Relaxed structures: AuSe

The outermost plane of Au on both faces of a (010) film of AuSe was replaced by Cu or Ag. The film has 16 atoms in its cell. They relaxed, at the in-plane lattice that an earlier step gave it.

A (010) film of AuSe, about 8 Å thick, relaxed in PBEsol (GPAW):
16
Lattice="6.4499 -0.0603 0 -2.5554 7.3943 0 0 0 18.6329" pbc="T T F"
Au 3.225 -0.03 6.639
Se 1.073 2.741 6.611
Au -1.278 3.697 6.613
Se 2.821 4.593 6.611
Au 0 0 8.047
Se 4.521 1.414 8.135
Se -0.626 5.92 8.135
Au 1.947 3.667 8.82
Au 3.225 -0.03 9.813
Se 0.651 2.222 10.497
Se 3.243 5.112 10.497
Au -1.278 3.697 10.586
Au 0 0 12.02
Se 4.099 0.896 12.022
Au 1.947 3.667 11.994
Se -0.204 6.438 12.022

A (010) film of AuSe, about 8 Å thick, with Cu for the outermost Au, relaxed in PBEsol (GPAW):
16
Lattice="6.4499 -0.0603 0 -2.5554 7.3943 0 0 0 18.3614" pbc="T T F"
Cu 3.225 -0.03 6.531
Se 0.999 2.733 6.853
Se 2.896 4.601 6.853
Cu -1.278 3.697 7.181
Au 0 0 7.553
Se 4.517 1.401 7.656
Se -0.622 5.933 7.656
Au 1.947 3.667 8.978
Au 3.225 -0.03 9.384
Se 0.656 2.236 10.705
Se 3.239 5.098 10.705
Au -1.278 3.697 10.808
Cu 0 0 11.181
Se 4.173 0.904 11.508
Se -0.279 6.43 11.508
Cu 1.947 3.667 11.83

A (010) film of AuSe, about 8 Å thick, with Ag for the outermost Au, relaxed in PBEsol (GPAW):
16
Lattice="6.4499 -0.0603 0 -2.5554 7.3943 0 0 0 18.3614" pbc="T T F"
Ag 3.225 -0.03 6.185
Se 1.156 2.704 6.589
Se 2.738 4.63 6.589
Ag -1.278 3.697 6.812
Au 0 0 7.823
Se 4.483 1.336 7.88
Se -0.589 5.998 7.88
Au 1.947 3.667 8.786
Au 3.225 -0.03 9.575
Se 0.689 2.301 10.482
Au -1.278 3.697 10.539
Se 3.205 5.033 10.482
Ag 0 0 11.55
Se 4.016 0.933 11.772
Se -0.122 6.401 11.772
Ag 1.947 3.667 12.177
